Co3LaB (Pm-3m)

This crystal was built from Sc3InN (Pm-3m) by replacing In by La, then replacing N by B, then replacing Sc by Co.

VASP relaxed the cell in LDA, with PBE PAW potentials (B, Co, La), a 520 eV cutoff, Gaussian smearing of 0.1 eV. That geometry also served for r2SCAN (VASP). A copy was also relaxed with the machine-learned potential MACE-MPA-0.

Computing times, on virtual CPUs of a shared server
Method | k-points | One run
LDA (VASP) | 8×8×8 | 79 s on 1 CPU
r2SCAN (VASP) | 8×8×8 | 6.1 min on 2 CPUs
MACE-MPA-0 | n/a | under 1 s on 1 CPU
One run is the wall time to compute the 5-atom cell from scratch, at fixed geometry with those k-points, plus any analysis of its bands, orbitals and charges, which differs between methods.

The density of states is a broadened average over interpolated bands, and can be 20% or more from the value at the Fermi level itself. The spins were started parallel, and another order may lie lower.

The crystal is cubic (Pm-3m). Its primitive cell in fractional coordinates:
a, b, c = 3.943, 3.943, 3.943 Å; α, β, γ = 90°, 90°, 90°
B 0.5 0.5 0.5
Co 0.5 0.5 0
Co 0.5 0 0.5
Co 0 0.5 0.5
La 0 0 0

At 0 K, LDA finds no imaginary vibration at the zone centre.

Property | Method and value
Formation energy (eV/atom) | LDA gives −0.240, MACE-MPA-0 gives −0.176
Spin moment per atom (μB) | LDA gives 0.13, r2SCAN gives 0.18
Volume per atom (Å³) | LDA gives 12.27, MACE-MPA-0 gives 13.32
Bulk modulus (GPa) | MACE-MPA-0 gives 145
Density of states at E_F (states/eV per atom) | LDA gives 0.73, r2SCAN gives 0.48
Highest phonon at Γ (cm⁻¹) | LDA gives 608, MACE-MPA-0 gives 550

It has no band gap in LDA, and the states at the Fermi level are mainly Co d.